Crystal record: GeSnSSe (P4/mmm)

This crystal was modelled from PbSnSSe (Pmm2; itself made from PbS by substitution) by replacing Pb by Ge.

How was it computed?
The geometry is from PBE (VASP, 500 eV cutoff) under symmetry constraints. Values from the machine-learned potential MACE-MPA-0 and LDA (GPAW) follow a separate relaxation.

Computing times, on virtual CPUs of a shared server
Method | k-points | One run
PBE (VASP) | 8×6×8 | not given
LDA (GPAW) | 8×6×8 | 69 s on 2 CPUs
MS2 (GPAW) | 8×6×8 | 3.5 min on 2 CPUs
MACE-MPA-0 | n/a | under 1 s on 1 CPU
One run is the wall time to compute the 4-atom cell from scratch, at fixed geometry with those k-points, plus any analysis of its bands, orbitals and charges, which differs between methods.

A machine-learned potential finds that this structure, once disturbed, distorts and gains at least 72 meV per atom. The formation energy's elemental references include the S8 molecule.

Where are the atoms?
Tetragonal, P4/mmm (No. 123), with a = 4.103 Å, c = 5.734 Å
S 1b (0, 0, 1/2)
Se 1c (1/2, 1/2, 0)
Sn 1a (0, 0, 0)
Ge 1d (1/2, 1/2, 1/2)

Sn has 2 S at 2.87 and 4 Se at 2.90 Å; Ge has 4 S at 2.90 and 2 Se at 2.87 Å.

What is known of its stability?
The polar vibrations of monochalcogenides of Ge, Sn or Pb are sensitive to the pseudopotential, the basis and, with a narrow gap or none, the k-mesh. Under one functional, two programs can differ on them by tens of cm⁻¹, and even on whether the cell is stable, so a difference between methods needn't come from the functional. At 0 K, PBE finds it unstable, with imaginary vibration at the zone centre (down to 164i cm⁻¹).

What does the calculation predict?
Property | Method and value
Formation energy (eV/atom) | PBE gives −0.248, MACE-MPA-0 gives −0.265, LDA gives −0.324
Volume per atom (Å³) | PBE gives 24.14, MACE-MPA-0 gives 24.00, LDA gives 22.22
Bulk modulus (GPa) | PBE gives 55, MACE-MPA-0 gives 59
Shear modulus (GPa) | PBE gives 32, MACE-MPA-0 gives 26
Debye temperature from elasticity (K) | PBE gives 286, MACE-MPA-0 gives 256
Highest TO phonon at Γ (cm⁻¹) | PBE gives 138, MACE-MPA-0 gives 127

It has no band gap in PBE.